Relaxed structures: MgCdSe2

In MgCdSe2, one Cd atom in 8 was replaced by Zn or In. All runs used one cell of 32 atoms, in which the atoms and the lattice relaxed.

Zn substituting for Cd in MgCdSe2 (Pmc21), 1 in 8, relaxed in r2SCAN:
32
Lattice="0 7.3582 6.9275 0 -7.3546 6.9238 8.5241 0.0018 6.9256" pbc="T T T"
Se 0.123 1.26 2.636
Mg 0.035 -1.191 3.465
Se 0.02 -1.183 6.037
Se 4.242 -1.183 6.037
Se 2.131 2.405 5.971
Mg 0.017 1.235 6.888
Mg 4.245 1.235 6.888
Cd 2.131 4.895 6.891
Mg 0.02 -6.115 6.976
Cd 2.131 -2.467 6.994
Se 4.266 1.154 9.464
Se 4.139 -6.094 9.56
Se 6.418 -2.384 9.598
Se 2.131 4.942 9.55
Se 2.131 -2.548 9.656
Zn 2.131 -4.911 10.41
Cd 6.384 -4.918 10.396
Mg 0.011 -1.252 10.391
Mg 4.251 -1.252 10.391
Cd 2.131 2.432 10.388
Cd 6.402 2.438 10.397
Mg 4.227 6.167 10.392
Se 4.266 -1.148 12.962
Se 2.131 2.402 13.035
Se 8.52 6.209 12.964
Se 6.407 -4.955 13.059
Se 6.379 2.401 13.061
Cd 6.394 -2.433 13.866
Mg 4.242 1.243 13.903
Cd 6.392 4.923 13.867
Se 8.52 1.156 16.39
Se 6.369 -2.382 16.523

Zn substituting for Cd in MgCdSe2 (Pmc21), 1 in 8, relaxed in PBEsol:
32
Lattice="0 7.3178 6.8902 0 -7.316 6.8884 8.4871 0.0009 6.8893" pbc="T T T"
Se 0.122 1.261 2.634
Mg 0.035 -1.192 3.447
Se 2.122 2.407 5.932
Se 0.02 -1.188 6.018
Se 4.224 -1.188 6.018
Mg 0.018 -6.079 6.943
Mg 0.018 1.234 6.851
Mg 4.226 1.234 6.851
Cd 2.122 4.871 6.854
Cd 2.122 -2.456 6.956
Se 4.25 1.159 9.425
Se 4.122 -6.055 9.523
Se 6.389 -2.386 9.537
Se 2.122 4.9 9.489
Se 2.122 -2.543 9.593
Cd 6.354 -4.893 10.342
Mg 0.011 -1.25 10.334
Mg 4.232 -1.25 10.334
Cd 2.122 2.415 10.332
Cd 6.376 2.423 10.343
Mg 4.209 6.126 10.337
Zn 2.122 -4.882 10.357
Se 4.248 -1.153 12.903
Se 8.482 6.164 12.904
Se 6.38 -4.919 12.981
Se 2.122 2.397 12.957
Se 6.351 2.398 12.982
Cd 6.366 -2.422 13.793
Mg 4.225 1.238 13.833
Cd 6.365 4.895 13.794
Se 8.481 1.16 16.314
Se 6.341 -2.385 16.426

In substituting for Cd in MgCdSe2 (Pmc21), 1 in 8, relaxed in r2SCAN:
32
Lattice="0 7.4168 6.9866 0 -7.4168 6.9867 8.6061 0 6.9866" pbc="T T T"
Se 4.321 -1.174 6.073
Se 0.01 6.218 6.079
Se 2.152 2.418 6.262
Cd 2.152 -2.432 6.953
Mg 4.317 1.224 7.026
Cd 2.152 4.968 7.042
Se 4.37 -6.277 9.534
Se 8.539 1.14 9.534
Se 2.152 -2.352 9.626
Se 0.001 1.194 9.601
Se 4.302 1.194 9.601
Se 6.436 -2.431 9.667
Se 2.152 5.007 9.706
In 2.152 -4.969 10.48
Cd 6.465 -4.951 10.503
Mg 8.58 -1.26 10.482
Mg 4.31 -1.217 10.487
Cd 2.152 2.463 10.499
Cd 6.445 2.466 10.503
Mg 4.329 6.157 10.482
Se 4.293 -1.199 13.066
Se 8.588 -1.174 13.06
Se 6.442 -4.989 13.167
Se 2.152 2.43 13.178
Se 6.468 2.428 13.167
Mg 8.593 -6.189 13.936
Mg 4.316 1.228 13.936
Cd 6.45 -2.458 13.987
Mg 8.592 1.224 14.013
Cd 6.459 4.959 13.987
Se 6.474 -2.431 16.654
Mg 8.599 -1.218 17.473

In substituting for Cd in MgCdSe2 (Pmc21), 1 in 8, relaxed in PBEsol:
32
Lattice="0 7.3717 6.9504 0 -7.3673 6.9457 8.5782 0.0022 6.948" pbc="T T T"
Se 4.305 -1.18 6.05
Se 0.009 6.169 6.063
Se 2.145 2.416 6.193
Cd 2.145 -2.417 6.915
Mg 4.303 1.221 6.982
Cd 2.145 4.939 7.002
Se 4.35 -6.21 9.498
Se 8.517 1.159 9.501
Se 2.145 -2.362 9.572
Se 6.416 -2.418 9.603
Se 0.006 1.199 9.555
Se 4.283 1.199 9.555
Se 2.145 4.966 9.641
In 2.145 -4.938 10.413
Cd 6.453 -4.912 10.444
Mg 8.555 -1.253 10.422
Mg 4.297 -1.212 10.432
Cd 2.145 2.45 10.444
Cd 6.415 2.457 10.446
Mg 4.312 6.116 10.425
Se 4.28 -1.198 13.009
Se 8.563 -1.178 12.998
Se 6.42 -4.942 13.084
Se 2.145 2.428 13.097
Se 6.447 2.428 13.086
Mg 8.565 -6.138 13.856
Cd 6.43 -2.437 13.91
Mg 4.302 1.231 13.859
Mg 8.564 1.223 13.93
Cd 6.438 4.933 13.912
Se 6.451 -2.416 16.551
Mg 8.57 -1.21 17.38
